Relaxed structures: FeCoNi2

In FeCoNi2, every Fe atom was replaced by Mn, Mo, Ru or W. Each began in the structure of FeCoNi2, and the atoms and the lattice relaxed within its symmetry.

FeCoNi2 (F-43m), spin-polarized, unstable to distortion according to a learned potential, relaxed in PBEsol (GPAW):
{"group": "F-43m", "cell": {"a": 5.565}, "sites": [["Co", "4d", 0.25, 0.25, 0.75], ["Fe", "4a", 0, 0, 0], ["Ni", "4b", 0, 0, 0.5], ["Ni", "4c", 0.25, 0.25, 0.25]]}

WCoNi2 (F-43m), held on the lattice of FeCoNi2, spin-polarized, relaxed in PBEsol (GPAW):
{"group": "F-43m", "cell": {"a": 5.565}, "sites": [["Co", "4d", 0.25, 0.25, 0.75], ["Ni", "4b", 0, 0, 0.5], ["Ni", "4c", 0.25, 0.25, 0.25], ["W", "4a", 0, 0, 0]]}
